Relaxed structures: Ag5PS4I2

In Ag5PS4I2, a fraction x of the I atoms was replaced by Cl. Every composition used one cell of 24 atoms with 4 of these sites, and the atoms and the lattice relaxed.

Ag5PS4ICl (Pm), relaxed in PBEsol:
{"group": "Pm", "cell": {"a": 6.326, "b": 7.397, "c": 6.363, "beta": 119.06}, "sites": [["Ag", "1b", 0.4135, 0.5, 0.9806], ["Ag", "2c", 0.0292, 0.2055, 0.3785], ["Ag", "2c", 0.6974, 0.2124, 0.6189], ["Cl", "1b", 0.9514, 0.5, 0.6767], ["I", "1b", 0.2911, 0.5, 0.3547], ["P", "1a", 0.4643, 0, 0.9998], ["S", "1a", 0.1091, 0, 0.7123], ["S", "1a", 0.4215, 0, 0.3016], ["S", "2c", 0.6509, 0.2285, 0.9898]]}
